Relaxed structures: Cd2Mg2SeTe3

In Cd2Mg2SeTe3, every Mg atom was replaced by Be or Hg. Each began in the structure of Cd2Mg2SeTe3, and the atoms and the lattice relaxed within its symmetry.

Cd2Mg2SeTe3 (P3m1), relaxed in LDA (Quantum ESPRESSO):
{"group": "P3m1", "cell": {"a": 4.439, "c": 14.441}, "sites": [["Cd", "1b", "1/3", "2/3", 0.5143], ["Cd", "1b", "1/3", "2/3", 0.9961], ["Mg", "1c", "2/3", "1/3", 0.2524], ["Mg", "1c", "2/3", "1/3", 0.7345], ["Se", "1b", "1/3", "2/3", 0.6948], ["Te", "1b", "1/3", "2/3", 0.1882], ["Te", "1c", "2/3", "1/3", 0.4437], ["Te", "1c", "2/3", "1/3", 0.9261]]}

Cd2Mg2SeTe3 (P3m1), relaxed in SCAN+rVV10 (VASP):
{"group": "P3m1", "cell": {"a": 4.487, "c": 14.686}, "sites": [["Cd", "1b", "1/3", "2/3", 0.5124], ["Cd", "1b", "1/3", "2/3", 0.9981], ["Mg", "1c", "2/3", "1/3", 0.2521], ["Mg", "1c", "2/3", "1/3", 0.736], ["Se", "1b", "1/3", "2/3", 0.6935], ["Te", "1b", "1/3", "2/3", 0.1893], ["Te", "1c", "2/3", "1/3", 0.4419], ["Te", "1c", "2/3", "1/3", 0.9268]]}

Cd2Mg2SeTe3 (P3m1), relaxed in B1WC (VASP):
{"group": "P3m1", "cell": {"a": 4.483, "c": 14.563}, "sites": [["Cd", "1b", "1/3", "2/3", 0.5138], ["Cd", "1b", "1/3", "2/3", 0.996], ["Mg", "1c", "2/3", "1/3", 0.2522], ["Mg", "1c", "2/3", "1/3", 0.7348], ["Se", "1b", "1/3", "2/3", 0.6945], ["Te", "1b", "1/3", "2/3", 0.1885], ["Te", "1c", "2/3", "1/3", 0.4437], ["Te", "1c", "2/3", "1/3", 0.9264]]}

Cd2Mg2SeTe3 (P3m1), relaxed in HSE06 (VASP):
{"group": "P3m1", "cell": {"a": 4.521, "c": 14.755}, "sites": [["Cd", "1b", "1/3", "2/3", 0.5135], ["Cd", "1b", "1/3", "2/3", 0.9965], ["Mg", "1c", "2/3", "1/3", 0.2524], ["Mg", "1c", "2/3", "1/3", 0.7359], ["Se", "1b", "1/3", "2/3", 0.694], ["Te", "1b", "1/3", "2/3", 0.1892], ["Te", "1c", "2/3", "1/3", 0.4425], ["Te", "1c", "2/3", "1/3", 0.9261]]}

Cd2Be2SeTe3 (P3m1), relaxed in PBEsol (VASP):
{"group": "P3m1", "cell": {"a": 4.159, "c": 14.123}, "sites": [["Be", "1c", "2/3", "1/3", 0.2521], ["Be", "1c", "2/3", "1/3", 0.7411], ["Cd", "1b", "1/3", "2/3", 0.0047], ["Cd", "1b", "1/3", "2/3", 0.5162], ["Se", "1b", "1/3", "2/3", 0.7006], ["Te", "1b", "1/3", "2/3", 0.2003], ["Te", "1c", "2/3", "1/3", 0.4231], ["Te", "1c", "2/3", "1/3", 0.9117]]}

Cd2Be2SeTe3 (P3m1), relaxed in LDA (Quantum ESPRESSO):
{"group": "P3m1", "cell": {"a": 4.109, "c": 13.966}, "sites": [["Be", "1c", "2/3", "1/3", 0.2519], ["Be", "1c", "2/3", "1/3", 0.7406], ["Cd", "1b", "1/3", "2/3", 0.0051], ["Cd", "1b", "1/3", "2/3", 0.5169], ["Se", "1b", "1/3", "2/3", 0.7007], ["Te", "1b", "1/3", "2/3", 0.2004], ["Te", "1c", "2/3", "1/3", 0.4231], ["Te", "1c", "2/3", "1/3", 0.9114]]}

Cd2Be2SeTe3 (P3m1), relaxed in SCAN+rVV10 (VASP):
{"group": "P3m1", "cell": {"a": 4.168, "c": 14.183}, "sites": [["Be", "1c", "2/3", "1/3", 0.2524], ["Be", "1c", "2/3", "1/3", 0.742], ["Cd", "1b", "1/3", "2/3", 0.0046], ["Cd", "1b", "1/3", "2/3", 0.516], ["Se", "1b", "1/3", "2/3", 0.7], ["Te", "1b", "1/3", "2/3", 0.1997], ["Te", "1c", "2/3", "1/3", 0.4233], ["Te", "1c", "2/3", "1/3", 0.9121]]}

Cd2Be2SeTe3 (P3m1), relaxed in B1WC (VASP):
{"group": "P3m1", "cell": {"a": 4.15, "c": 14.076}, "sites": [["Be", "1c", "2/3", "1/3", 0.2522], ["Be", "1c", "2/3", "1/3", 0.7413], ["Cd", "1b", "1/3", "2/3", 0.0046], ["Cd", "1b", "1/3", "2/3", 0.5161], ["Se", "1b", "1/3", "2/3", 0.7004], ["Te", "1b", "1/3", "2/3", 0.2002], ["Te", "1c", "2/3", "1/3", 0.4233], ["Te", "1c", "2/3", "1/3", 0.9119]]}

Cd2Be2SeTe3 (P3m1), relaxed in HSE06 (VASP):
{"group": "P3m1", "cell": {"a": 4.19, "c": 14.228}, "sites": [["Be", "1c", "2/3", "1/3", 0.2528], ["Be", "1c", "2/3", "1/3", 0.7423], ["Cd", "1b", "1/3", "2/3", 0.0043], ["Cd", "1b", "1/3", "2/3", 0.5157], ["Se", "1b", "1/3", "2/3", 0.7001], ["Te", "1b", "1/3", "2/3", 0.2004], ["Te", "1c", "2/3", "1/3", 0.4229], ["Te", "1c", "2/3", "1/3", 0.9117]]}

Cd2Hg2SeTe3 (P3m1), relaxed in LDA (Quantum ESPRESSO):
{"group": "P3m1", "cell": {"a": 4.476, "c": 14.639}, "sites": [["Cd", "1b", "1/3", "2/3", 0.5108], ["Cd", "1b", "1/3", "2/3", 0.9963], ["Hg", "1c", "2/3", "1/3", 0.2549], ["Hg", "1c", "2/3", "1/3", 0.7386], ["Se", "1b", "1/3", "2/3", 0.6887], ["Te", "1b", "1/3", "2/3", 0.186], ["Te", "1c", "2/3", "1/3", 0.4444], ["Te", "1c", "2/3", "1/3", 0.9301]]}

Cd2Hg2SeTe3 (P3m1), relaxed in HSE06 (VASP):
{"group": "P3m1", "cell": {"a": 4.575, "c": 14.921}, "sites": [["Cd", "1b", "1/3", "2/3", 0.5083], ["Cd", "1b", "1/3", "2/3", 0.9972], ["Hg", "1c", "2/3", "1/3", 0.2534], ["Hg", "1c", "2/3", "1/3", 0.7422], ["Se", "1b", "1/3", "2/3", 0.6878], ["Te", "1b", "1/3", "2/3", 0.187], ["Te", "1c", "2/3", "1/3", 0.4431], ["Te", "1c", "2/3", "1/3", 0.9311]]}
